Relaxed structures from a DFT study of Re on In's site in In2O3 (Ia-3)

They can include metastable forms and reference structures, such as a clean host or a free molecule. Learned potentials proposed many of the starting structures, and made any amorphous part.

A periodic cell (In63O96Re, charge +2, atomic moments summing to 1.9 μB), relaxed in r2SCAN:
160
Lattice="-10.1568 -10.1568 0 -10.1568 0 -10.1568 0 -10.1568 -10.1568" pbc="T T T"
O -11.516 -11.504 -19.34
O -14.271 -13.822 -18.975
O -16.585 -16.291 -18.891
In -13.045 -15.239 -17.768
In -12.345 -10.156 -17.774
In -10.187 -7.585 -17.456
In -15.239 -12.697 -17.436
O -8.706 -9.27 -16.759
O -16.259 -18.982 -16.652
O -16.577 -14.283 -16.667
O -13.88 -11.129 -16.662
O -14.283 -16.68 -16.555
O -11.109 -11.573 -16.574
O -18.904 -16.633 -16.221
O -13.814 -13.898 -16.206
O -11.517 -8.808 -16.209
In -15.209 -20.288 -15.224
In -12.688 -17.431 -15.229
In -15.232 -15.226 -15.225
In -17.779 -13.042 -15.237
In -12.699 -12.36 -15.232
In -10.166 -10.173 -15.219
In -7.61 -7.949 -15.215
In -10.16 -5.083 -15.231
O -13.809 -18.967 -14.265
O -16.655 -16.579 -14.271
O -11.58 -13.894 -14.268
O -8.706 -11.494 -14.29
O -13.799 -8.815 -14.269
O -11.128 -16.662 -13.894
O -16.211 -13.813 -13.891
O -14.263 -11.578 -13.893
O -9.181 -8.744 -13.935
O -11.124 -6.51 -13.898
O -13.892 -16.202 -13.809
O -18.976 -14.269 -13.811
O -8.824 -14.268 -13.807
O -11.492 -11.131 -13.808
O -6.415 -9.19 -13.84
In -15.225 -17.765 -13.03
In -10.158 -12.7 -13.035
In -17.438 -15.236 -12.696
In -12.352 -15.235 -12.696
In -13.038 -10.155 -12.7
In -7.951 -10.159 -12.694
In -2.881 -10.159 -12.691
In -12.355 -5.079 -12.695
In -10.157 -17.768 -12.357
In -15.225 -12.706 -12.362
In -10.157 -7.616 -12.361
In -5.08 -12.697 -12.346
O -11.492 -19.337 -11.584
O -8.824 -16.201 -11.585
O -13.892 -14.267 -11.582
O -16.571 -11.124 -11.552
O -6.414 -11.126 -11.584
O -11.505 -9.181 -11.589
O -8.82 -6.043 -11.58
O -11.127 -13.808 -11.498
O -19.337 -11.568 -11.455
O -9.184 -11.577 -11.509
O -14.291 -8.735 -11.482
O -4.107 -8.734 -11.498
O -6.055 -6.503 -11.501
O -11.124 -3.648 -11.493
O -11.58 -16.575 -11.123
O -16.655 -13.893 -11.12
O -6.503 -13.91 -11.127
O -13.811 -11.502 -11.125
O -3.643 -11.498 -11.122
O -8.736 -8.812 -11.145
O -11.584 -6.416 -11.128
In -10.167 -20.295 -10.175
In -7.655 -17.416 -10.159
In -15.231 -15.246 -10.167
In -10.163 -15.223 -10.161
In -12.687 -13.038 -10.163
In -17.765 -12.366 -10.178
In -7.619 -12.356 -10.158
In -15.209 -10.181 -10.167
In -10.164 -10.155 -10.162
In -5.077 -10.155 -10.151
In -12.698 -7.954 -10.165
In -2.543 -7.953 -10.161
In -7.623 -7.272 -10.153
In -15.237 -5.093 -10.159
In -10.159 -5.074 -10.159
In -12.694 -2.885 -10.156
O -8.726 -13.902 -9.183
O -11.594 -11.49 -9.183
O -6.503 -8.809 -9.187
O -13.819 -6.43 -9.176
O -3.656 -6.415 -9.185
O -8.746 -3.679 -9.17
O -16.82 -8.972 -9.017
O -9.195 -16.655 -8.819
O -14.283 -13.789 -8.837
O -6.049 -11.581 -8.819
O -11.151 -8.731 -8.818
O -0.952 -8.74 -8.818
O -9.19 -6.483 -8.814
O -11.504 -14.263 -8.732
O -16.259 -11.488 -8.74
O -8.825 -11.127 -8.737
O -13.946 -9.188 -8.73
O -3.723 -9.184 -8.73
O -6.42 -6.03 -8.724
O -11.506 -4.114 -8.729
O -8.704 -0.884 -8.633
In -10.161 -12.697 -7.956
In -5.081 -7.616 -7.955
In -15.211 -7.613 -7.934
In -10.186 -2.57 -7.936
In -7.959 -15.244 -7.617
Re -17.452 -10.157 -7.617
In -12.365 -10.156 -7.617
In -7.281 -10.156 -7.618
In -7.958 -5.069 -7.617
In -2.888 -5.073 -7.623
In -10.161 -7.618 -7.279
In -5.054 -2.544 -7.301
O -13.947 -11.126 -6.504
O -8.825 -9.187 -6.498
O -11.505 -6.051 -6.503
O -1.349 -6.042 -6.505
O -6.428 -4.022 -6.5
O -9.19 -13.829 -6.419
O -11.151 -11.583 -6.416
O -6.05 -8.733 -6.416
O -4.115 -6.489 -6.416
O -9.196 -3.657 -6.415
O -6.663 -1.185 -6.218
O -11.595 -8.824 -6.051
O -8.727 -6.411 -6.051
O -3.663 -3.725 -6.058
O -6.503 -11.504 -6.049
In -12.698 -12.36 -5.07
In -10.163 -10.158 -5.072
In -5.077 -10.158 -5.084
In -7.619 -7.957 -5.077
In -2.538 -7.271 -5.079
In -10.164 -5.091 -5.074
In -5.08 -5.063 -5.076
In -7.655 -2.898 -5.076
O -8.736 -11.501 -4.09
O -6.502 -6.404 -4.108
O -1.427 -3.74 -4.105
O -6.065 -3.618 -3.758
O -4.133 -1.42 -3.752
O -6.413 -9.187 -3.651
O -9.184 -8.735 -3.725
O -3.743 -6.044 -3.654
O -11.504 -11.131 -3.645
In -10.158 -12.697 -2.873
In -5.079 -7.616 -2.889
In -7.951 -10.154 -2.542
In -7.278 -5.079 -2.54
O -3.743 -4.112 -1.424
O -6.066 -6.539 -1.32
O -8.707 -8.818 -0.947

A periodic cell (In63O96Re, charge +3, atomic moments summing to 1 μB), relaxed in r2SCAN:
160
Lattice="-10.1568 -10.1568 0 -10.1568 0 -10.1568 0 -10.1568 -10.1568" pbc="T T T"
O -11.501 -11.509 -19.337
O -14.272 -13.827 -18.976
O -16.584 -16.336 -18.886
In -13.042 -15.234 -17.762
In -12.341 -10.156 -17.774
In -10.213 -7.557 -17.468
In -15.239 -12.695 -17.44
O -8.671 -9.271 -16.772
O -16.245 -18.988 -16.661
O -16.574 -14.29 -16.672
O -13.874 -11.129 -16.663
O -11.097 -11.569 -16.572
O -14.272 -16.671 -16.539
O -18.908 -16.647 -16.227
O -13.812 -13.892 -16.208
O -11.501 -8.804 -16.212
In -15.169 -20.254 -15.216
In -12.675 -17.424 -15.224
In -15.225 -15.214 -15.218
In -17.779 -13.04 -15.239
In -12.699 -12.361 -15.231
In -10.181 -10.172 -15.199
In -7.6 -7.929 -15.201
In -10.158 -5.081 -15.226
O -13.79 -18.955 -14.251
O -16.644 -16.575 -14.266
O -11.577 -13.894 -14.271
O -8.699 -11.493 -14.3
O -13.798 -8.812 -14.269
O -11.124 -16.662 -13.892
O -16.213 -13.809 -13.891
O -14.263 -11.575 -13.895
O -6.406 -9.197 -13.861
O -9.172 -8.746 -13.945
O -11.122 -6.512 -13.9
O -13.888 -16.198 -13.808
O -18.975 -14.269 -13.811
O -8.832 -14.276 -13.797
O -11.493 -11.135 -13.805
In -15.214 -17.757 -13.023
In -10.16 -12.701 -13.031
In -17.44 -15.236 -12.696
In -12.347 -15.236 -12.696
In -13.036 -10.151 -12.706
In -7.947 -10.162 -12.693
In -2.878 -10.163 -12.684
In -12.354 -5.079 -12.696
In -10.159 -17.768 -12.361
In -15.214 -12.714 -12.37
In -10.155 -7.614 -12.362
In -5.08 -12.697 -12.344
O -11.492 -19.335 -11.588
O -8.831 -16.194 -11.595
O -13.887 -14.272 -11.584
O -6.412 -11.126 -11.587
O -11.506 -9.179 -11.593
O -8.819 -6.043 -11.58
O -11.124 -13.809 -11.5
O -9.183 -11.577 -11.512
O -16.563 -11.118 -11.532
O -14.297 -8.741 -11.476
O -4.106 -8.737 -11.497
O -6.057 -6.507 -11.501
O -11.122 -3.646 -11.492
O -19.328 -11.567 -11.448
O -8.737 -8.812 -11.151
O -11.576 -16.577 -11.122
O -16.644 -13.897 -11.126
O -6.502 -13.917 -11.125
O -13.791 -11.515 -11.14
O -3.641 -11.501 -11.123
O -11.583 -6.415 -11.132
In -10.18 -20.297 -10.193
In -7.676 -17.386 -10.18
In -15.223 -15.258 -10.174
In -10.164 -15.215 -10.164
In -12.674 -13.046 -10.168
In -17.756 -12.385 -10.192
In -7.618 -12.356 -10.156
In -15.17 -10.216 -10.176
In -10.166 -10.156 -10.164
In -2.542 -7.952 -10.162
In -12.698 -7.949 -10.171
In -7.623 -7.274 -10.152
In -15.231 -5.096 -10.16
In -10.158 -5.075 -10.165
In -12.696 -2.887 -10.161
In -5.077 -10.155 -10.148
O -8.72 -13.904 -9.182
O -11.601 -11.488 -9.181
O -6.501 -8.808 -9.185
O -13.813 -6.429 -9.171
O -3.653 -6.421 -9.183
O -8.75 -3.666 -9.164
O -16.961 -9.005 -8.953
O -14.272 -13.799 -8.853
O -9.198 -16.645 -8.82
O -6.05 -11.58 -8.821
O -11.166 -8.731 -8.82
O -0.94 -8.745 -8.82
O -9.19 -6.481 -8.817
O -11.499 -14.264 -8.729
O -16.244 -11.481 -8.733
O -8.829 -11.126 -8.738
O -13.981 -9.188 -8.727
O -3.717 -9.185 -8.73
O -6.417 -6.024 -8.72
O -11.51 -4.121 -8.736
O -8.67 -0.883 -8.622
In -10.161 -12.695 -7.953
In -5.081 -7.619 -7.952
In -15.184 -7.592 -7.91
In -10.211 -2.599 -7.924
In -7.957 -15.244 -7.616
Re -17.485 -10.156 -7.618
In -12.369 -10.157 -7.618
In -7.284 -10.156 -7.619
In -7.956 -5.069 -7.62
In -2.886 -5.078 -7.629
In -10.16 -7.62 -7.283
In -5.027 -2.563 -7.327
O -13.981 -11.126 -6.509
O -8.829 -9.187 -6.497
O -11.5 -6.051 -6.506
O -1.354 -6.035 -6.499
O -6.427 -3.976 -6.506
O -9.19 -13.832 -6.418
O -11.167 -11.584 -6.415
O -6.051 -8.735 -6.415
O -4.115 -6.485 -6.416
O -9.199 -3.669 -6.415
O -6.806 -1.151 -6.284
O -6.503 -11.506 -6.051
O -11.602 -8.826 -6.054
O -8.721 -6.41 -6.054
O -3.657 -3.726 -6.063
In -12.698 -12.365 -5.064
In -10.166 -10.158 -5.072
In -5.077 -10.158 -5.088
In -7.619 -7.957 -5.079
In -2.54 -7.269 -5.075
In -10.165 -5.099 -5.072
In -5.075 -5.06 -5.076
In -7.677 -2.929 -5.055
O -8.736 -11.501 -4.085
O -6.501 -6.397 -4.111
O -1.426 -3.742 -4.102
O -6.067 -3.613 -3.761
O -4.139 -1.415 -3.759
O -9.183 -8.735 -3.723
O -3.745 -6.043 -3.652
O -11.506 -11.134 -3.643
O -6.412 -9.187 -3.649
In -10.156 -12.698 -2.872
In -5.08 -7.616 -2.891
In -7.946 -10.152 -2.543
In -7.274 -5.079 -2.54
O -3.744 -4.113 -1.426
O -6.067 -6.544 -1.318
O -8.699 -8.82 -0.937

A periodic cell (In31O48Re, charge +4), relaxed in HSE06:
80
Lattice="0 0 -10.1568 0 10.1568 0 10.1568 0 0" pbc="T T T"
O 6.502 3.732 -9.167
O 8.833 8.81 -9.167
O 1.417 6.539 -9.143
O 3.373 1.119 -8.925
O 6.032 6.505 -8.861
O 9.168 1.416 -8.835
O 0.956 3.73 -8.829
O 6.35 0.972 -8.73
O 3.725 3.983 -8.727
O 8.79 6.032 -8.744
O 4.029 8.86 -8.699
O 1.512 9.349 -8.55
In 5.142 2.575 -7.912
In 10.066 7.52 -7.894
Re 2.832 0 -7.62
In 7.966 -0.001 -7.62
In 2.214 5.078 -7.62
In 7.266 5.077 -7.62
In 10.067 2.635 -7.345
In 5.141 7.58 -7.33
O 1.513 0.811 -6.691
O 4.03 1.293 -6.543
O 8.79 4.123 -6.496
O 3.725 6.173 -6.513
O 6.349 9.183 -6.51
O 6.032 3.649 -6.378
O 0.956 6.425 -6.411
O 9.168 8.739 -6.405
O 3.369 9.035 -6.318
O 8.834 1.344 -6.073
O 1.418 3.618 -6.097
O 6.502 6.423 -6.073
In 5.173 0.063 -5.059
In 7.647 2.894 -5.064
In 10.142 5.044 -5.057
In 5.105 5.116 -5.052
In 2.469 7.205 -5.05
In 7.612 7.926 -5.051
In 2.565 2.251 -5.004
In 10.101 10.126 -5.006
O 6.546 1.36 -4.105
O 3.684 3.764 -4.102
O 8.74 6.409 -4.102
O 1.457 8.808 -4.12
O 1.004 1.394 -3.785
O 4.087 6.539 -3.761
O 6.035 8.749 -3.755
O 3.768 0.965 -3.722
O 9.199 3.639 -3.745
O 6.429 4.114 -3.653
O 1.327 6.024 -3.644
O 8.814 9.153 -3.625
In 5.117 2.567 -2.869
In 0.004 7.599 -2.865
In 2.24 -0.001 -2.542
In 7.288 -0.001 -2.541
In 2.884 5.078 -2.541
In 7.968 5.078 -2.541
In 0.003 2.556 -2.217
In 5.116 7.588 -2.214
O 8.814 1.003 -1.457
O 1.327 4.131 -1.438
O 6.429 6.041 -1.43
O 3.768 9.191 -1.363
O 6.034 1.406 -1.328
O 4.087 3.617 -1.323
O 9.199 6.517 -1.338
O 1.004 8.761 -1.298
O 1.457 1.348 -0.963
O 8.74 3.746 -0.981
O 3.685 6.391 -0.981
O 6.544 8.795 -0.977
In 10.101 0.029 -0.076
In 2.566 7.904 -0.079
In 7.613 2.229 -0.032
In 2.469 2.95 -0.033
In 5.105 5.039 -0.031
In 10.142 5.111 -0.026
In 7.646 7.261 -0.018
In 5.172 10.093 -0.023

A periodic cell (In31O48Re, charge +3, net moment 1 μB), relaxed in HSE06:
80
Lattice="0 0 -10.1568 0 10.1568 0 10.1568 0 0" pbc="T T T"
O 6.497 3.723 -9.165
O 1.415 6.487 -9.156
O 8.815 8.807 -9.172
O 3.345 1.139 -8.926
O 6.039 6.491 -8.855
O 9.173 1.411 -8.823
O 0.956 3.702 -8.822
O 6.36 0.97 -8.728
O 3.728 3.987 -8.721
O 8.797 6.037 -8.739
O 4.075 8.837 -8.733
O 1.502 9.279 -8.614
In 5.133 2.559 -7.9
In 10.102 7.549 -7.919
In 2.206 5.074 -7.618
In 7.272 5.074 -7.618
Re 2.827 10.153 -7.618
In 7.966 10.152 -7.618
In 10.102 2.599 -7.317
In 5.132 7.589 -7.337
O 1.502 0.871 -6.623
O 4.074 1.311 -6.504
O 8.797 4.111 -6.497
O 3.728 6.161 -6.515
O 6.359 9.178 -6.508
O 6.039 3.656 -6.38
O 0.955 6.446 -6.414
O 9.174 8.737 -6.413
O 3.343 9.009 -6.312
O 8.816 1.34 -6.063
O 1.416 3.662 -6.08
O 6.498 6.425 -6.071
In 5.164 0.065 -5.069
In 7.644 2.892 -5.064
In 10.144 5.05 -5.062
In 5.096 5.109 -5.056
In 2.472 7.216 -5.061
In 7.614 7.934 -5.059
In 2.565 2.221 -5.044
In 10.13 10.13 -5.034
O 6.545 1.358 -4.097
O 3.674 3.752 -4.106
O 8.736 6.41 -4.103
O 1.453 8.804 -4.113
O 0.999 1.396 -3.774
O 4.084 6.535 -3.76
O 6.031 8.748 -3.757
O 3.767 0.959 -3.703
O 9.194 3.642 -3.739
O 6.422 4.111 -3.649
O 1.326 6.028 -3.646
O 8.818 9.161 -3.64
In 5.103 2.555 -2.869
In 0.003 7.604 -2.864
In 2.878 5.074 -2.539
In 7.965 5.074 -2.539
In 2.234 10.153 -2.54
In 7.291 10.152 -2.539
In 0.003 2.544 -2.215
In 5.102 7.594 -2.209
O 8.818 0.988 -1.439
O 1.326 4.119 -1.433
O 6.422 6.038 -1.43
O 3.767 9.189 -1.377
O 6.031 1.399 -1.322
O 4.084 3.614 -1.319
O 9.195 6.506 -1.34
O 0.999 8.752 -1.305
O 1.454 1.344 -0.966
O 8.736 3.738 -0.976
O 3.674 6.396 -0.974
O 6.544 8.79 -0.982
In 10.13 0.018 -0.045
In 7.615 2.215 -0.02
In 2.473 2.931 -0.018
In 5.096 5.039 -0.024
In 10.144 5.098 -0.017
In 7.644 7.256 -0.015
In 2.565 7.927 -0.035
In 5.163 10.084 -0.01

A periodic cell (In31O48Re, charge +2, net moment 2 μB), relaxed in HSE06:
80
Lattice="0 0 -10.1568 0 10.1568 0 10.1568 0 0" pbc="T T T"
In 2.5 2.897 -10.154
O 6.493 3.733 -9.175
O 1.416 6.473 -9.168
O 8.798 8.813 -9.181
O 3.495 1.177 -9.001
O 9.18 1.418 -8.822
O 0.962 3.688 -8.819
O 6.031 6.51 -8.841
O 6.39 0.975 -8.733
O 3.728 4.035 -8.73
O 8.801 6.05 -8.736
O 4.056 8.837 -8.735
O 1.465 9.278 -8.629
In 5.103 2.548 -7.933
In 10.133 7.588 -7.937
In 7.968 -0.001 -7.62
In 2.202 5.078 -7.62
In 7.268 5.078 -7.62
Re 2.853 10.155 -7.621
In 10.135 2.566 -7.303
In 5.104 7.607 -7.307
O 1.466 0.88 -6.607
O 4.056 1.317 -6.506
O 8.802 4.104 -6.504
O 3.728 6.122 -6.51
O 6.389 9.18 -6.507
O 6.03 3.644 -6.399
O 0.962 6.468 -6.421
O 9.18 8.737 -6.418
O 3.494 8.979 -6.24
O 8.798 1.342 -6.059
O 1.416 3.684 -6.071
O 6.494 6.422 -6.064
In 5.114 0.022 -5.075
In 2.551 2.205 -5.064
In 7.632 2.884 -5.073
In 5.084 5.098 -5.068
In 10.148 5.06 -5.071
In 2.5 7.258 -5.086
In 7.617 7.944 -5.068
In 10.153 10.135 -5.064
O 6.517 1.347 -4.112
O 3.662 3.745 -4.112
O 8.736 6.415 -4.108
O 1.448 8.809 -4.111
O 0.987 1.405 -3.769
O 4.087 6.533 -3.76
O 6.035 8.741 -3.751
O 3.752 0.969 -3.69
O 9.189 3.648 -3.74
O 6.419 4.109 -3.656
O 1.334 6.042 -3.659
O 8.82 9.174 -3.651
In 5.09 2.55 -2.879
In 0.003 7.611 -2.873
In 2.221 -0.001 -2.542
In 7.284 -0.001 -2.541
In 2.876 5.077 -2.542
In 7.96 5.078 -2.542
In 0.003 2.545 -2.21
In 5.09 7.605 -2.204
O 8.82 0.982 -1.432
O 1.335 4.113 -1.424
O 6.419 6.046 -1.427
O 3.752 9.186 -1.394
O 6.035 1.414 -1.332
O 4.086 3.622 -1.323
O 9.19 6.508 -1.343
O 0.987 8.75 -1.313
O 1.448 1.345 -0.972
O 8.735 3.741 -0.976
O 3.662 6.411 -0.971
O 6.516 8.809 -0.97
In 10.152 0.02 -0.02
In 7.617 2.211 -0.014
In 5.084 5.058 -0.016
In 10.147 5.095 -0.012
In 7.632 7.271 -0.01
In 2.551 7.95 -0.021
In 5.113 10.134 -0.008

A periodic cell (In31O48Re, charge +4), relaxed in DD-RSH-CAM:
80
Lattice="0 0 -10.1568 0 10.1568 0 10.1568 0 0" pbc="T T T"
O 6.492 3.73 -9.166
O 8.846 8.809 -9.166
O 1.407 6.548 -9.143
O 3.398 1.117 -8.906
O 6.034 6.5 -8.854
O 9.163 1.419 -8.833
O 0.95 3.746 -8.827
O 6.36 0.974 -8.739
O 3.715 3.979 -8.734
O 8.78 6.035 -8.748
O 4.045 8.861 -8.704
O 1.541 9.357 -8.552
In 5.14 2.573 -7.914
In 10.06 7.513 -7.894
Re 2.841 0.001 -7.62
In 7.977 -0.001 -7.62
In 2.208 5.078 -7.62
In 7.258 5.077 -7.62
In 10.061 2.642 -7.345
In 5.14 7.582 -7.327
O 1.542 0.803 -6.688
O 4.046 1.292 -6.537
O 8.78 4.12 -6.491
O 3.715 6.176 -6.506
O 6.359 9.182 -6.501
O 6.034 3.655 -6.385
O 0.949 6.409 -6.413
O 9.163 8.736 -6.406
O 3.394 9.038 -6.337
O 8.847 1.346 -6.074
O 1.407 3.609 -6.096
O 6.492 6.425 -6.073
In 5.182 0.072 -5.057
In 7.646 2.897 -5.062
In 10.135 5.043 -5.054
In 5.103 5.112 -5.052
In 7.608 7.926 -5.051
In 2.564 2.247 -5.002
In 2.46 7.191 -5.047
In 10.099 10.118 -5.004
O 6.544 1.367 -4.101
O 3.687 3.758 -4.098
O 8.74 6.412 -4.097
O 1.447 8.793 -4.115
O 1.006 1.382 -3.783
O 4.084 6.527 -3.757
O 3.766 0.969 -3.724
O 9.194 3.644 -3.741
O 6.429 4.111 -3.657
O 6.039 8.757 -3.749
O 1.327 6.021 -3.649
O 8.809 9.151 -3.63
In 5.115 2.569 -2.865
In 0 7.597 -2.866
In 2.24 -0.001 -2.541
In 7.287 -0.001 -2.541
In 2.886 5.078 -2.542
In 7.963 5.078 -2.541
In 0 2.558 -2.217
In 5.115 7.587 -2.217
O 8.81 1.004 -1.452
O 1.327 4.134 -1.434
O 6.429 6.044 -1.426
O 3.766 9.186 -1.361
O 6.038 1.398 -1.333
O 4.084 3.629 -1.326
O 9.194 6.512 -1.342
O 1.006 8.773 -1.3
O 1.447 1.362 -0.968
O 8.74 3.744 -0.986
O 3.687 6.397 -0.985
O 6.543 8.788 -0.981
In 10.099 0.037 -0.078
In 2.564 7.908 -0.081
In 7.609 2.229 -0.032
In 2.461 2.964 -0.036
In 5.103 5.043 -0.031
In 10.135 5.112 -0.029
In 7.645 7.258 -0.021
In 5.181 10.084 -0.025

A periodic cell (In31O48Re, charge +3, net moment 1 μB), relaxed in DD-RSH-CAM:
80
Lattice="0 0 -10.1568 0 10.1568 0 10.1568 0 0" pbc="T T T"
O 6.49 3.721 -9.164
O 1.409 6.494 -9.156
O 8.826 8.806 -9.171
O 3.353 1.137 -8.911
O 9.17 1.408 -8.819
O 0.954 3.711 -8.818
O 6.042 6.485 -8.849
O 6.363 0.972 -8.736
O 3.722 3.984 -8.726
O 8.792 6.04 -8.744
O 4.081 8.843 -8.731
O 1.52 9.286 -8.615
In 5.134 2.56 -7.901
In 10.1 7.546 -7.919
In 2.201 5.074 -7.618
In 7.272 5.074 -7.618
Re 2.838 10.153 -7.618
In 7.97 10.152 -7.618
In 10.1 2.602 -7.317
In 5.134 7.588 -7.335
O 1.521 0.864 -6.623
O 4.08 1.305 -6.506
O 8.791 4.108 -6.492
O 3.722 6.165 -6.509
O 6.362 9.175 -6.5
O 6.042 3.662 -6.387
O 0.953 6.436 -6.417
O 9.17 8.74 -6.417
O 3.351 9.011 -6.327
O 8.827 1.342 -6.065
O 1.409 3.654 -6.08
O 6.491 6.427 -6.072
In 5.17 0.071 -5.066
In 7.644 2.893 -5.063
In 10.14 5.049 -5.061
In 5.095 5.107 -5.056
In 2.466 7.207 -5.059
In 7.613 7.934 -5.058
In 2.564 2.218 -5.043
In 10.13 10.124 -5.033
O 6.54 1.364 -4.093
O 3.678 3.746 -4.103
O 8.74 6.414 -4.1
O 1.445 8.794 -4.109
O 1.001 1.388 -3.773
O 4.081 6.525 -3.756
O 6.034 8.755 -3.752
O 3.764 0.961 -3.709
O 9.19 3.648 -3.736
O 6.425 4.108 -3.656
O 1.326 6.027 -3.651
O 8.813 9.157 -3.646
In 5.102 2.556 -2.869
In 0 7.602 -2.863
In 2.877 5.074 -2.539
In 7.964 5.074 -2.539
In 2.231 10.153 -2.54
In 7.293 10.152 -2.539
In 0 2.546 -2.216
In 5.102 7.593 -2.209
O 8.814 0.991 -1.433
O 1.326 4.121 -1.428
O 6.425 6.04 -1.423
O 3.763 9.188 -1.371
O 6.034 1.392 -1.327
O 4.081 3.623 -1.323
O 9.19 6.5 -1.344
O 1.001 8.76 -1.306
O 1.445 1.354 -0.97
O 8.74 3.734 -0.979
O 3.678 6.402 -0.977
O 6.54 8.784 -0.986
In 10.13 0.024 -0.046
In 7.613 2.215 -0.021
In 2.466 2.94 -0.019
In 5.095 5.042 -0.023
In 10.14 5.099 -0.018
In 7.644 7.255 -0.016
In 2.565 7.93 -0.036
In 5.17 10.077 -0.013

A periodic cell (In31O48Re, charge +2, net moment 2 μB), relaxed in DD-RSH-CAM:
80
Lattice="0 0 -10.1568 0 10.1568 0 10.1568 0 0" pbc="T T T"
O 6.484 3.729 -9.174
O 1.408 6.482 -9.168
O 8.812 8.811 -9.179
O 3.503 1.179 -8.991
O 9.18 1.413 -8.817
O 0.96 3.697 -8.816
O 6.032 6.502 -8.834
O 6.395 0.978 -8.741
O 3.721 4.029 -8.736
O 8.793 6.051 -8.744
O 4.064 8.839 -8.737
O 1.484 9.281 -8.631
In 5.105 2.546 -7.932
In 10.128 7.581 -7.937
In 7.97 -0.001 -7.62
In 2.196 5.078 -7.62
In 7.266 5.078 -7.62
Re 2.877 10.155 -7.62
In 10.129 2.573 -7.302
In 5.105 7.609 -7.308
O 1.484 0.876 -6.607
O 4.065 1.316 -6.504
O 8.794 4.104 -6.496
O 3.722 6.127 -6.504
O 6.395 9.177 -6.499
O 6.032 3.653 -6.405
O 0.96 6.458 -6.424
O 9.179 8.742 -6.423
O 3.502 8.977 -6.249
O 8.812 1.344 -6.061
O 1.409 3.675 -6.072
O 6.485 6.426 -6.066
In 5.121 0.03 -5.077
In 2.553 2.202 -5.061
In 7.632 2.886 -5.074
In 5.083 5.096 -5.067
In 10.144 5.059 -5.07
In 2.493 7.245 -5.081
In 7.616 7.946 -5.069
In 10.15 10.131 -5.06
O 6.514 1.353 -4.11
O 3.668 3.74 -4.109
O 8.738 6.419 -4.105
O 1.439 8.799 -4.107
O 0.989 1.396 -3.768
O 4.085 6.523 -3.754
O 3.748 0.968 -3.697
O 9.185 3.654 -3.737
O 6.423 4.107 -3.662
O 1.333 6.04 -3.663
O 6.035 8.749 -3.747
O 8.814 9.169 -3.657
In 5.09 2.55 -2.881
In -0.001 7.609 -2.872
In 2.218 0 -2.542
In 7.283 -0.001 -2.542
In 2.873 5.077 -2.542
In 7.96 5.078 -2.542
In -0.001 2.547 -2.211
In 5.09 7.605 -2.202
O 8.813 0.986 -1.427
O 1.333 4.115 -1.42
O 6.423 6.048 -1.421
O 3.748 9.188 -1.387
O 6.035 1.406 -1.336
O 4.085 3.632 -1.329
O 9.185 6.502 -1.346
O 0.989 8.759 -1.315
O 1.439 1.356 -0.975
O 8.738 3.736 -0.978
O 3.668 6.415 -0.975
O 6.513 8.802 -0.973
In 10.149 0.025 -0.024
In 7.616 2.21 -0.014
In 2.493 2.91 -0.002
In 5.083 5.059 -0.016
In 10.144 5.096 -0.013
In 7.632 7.269 -0.009
In 2.553 7.953 -0.023
In 5.12 10.126 -0.006
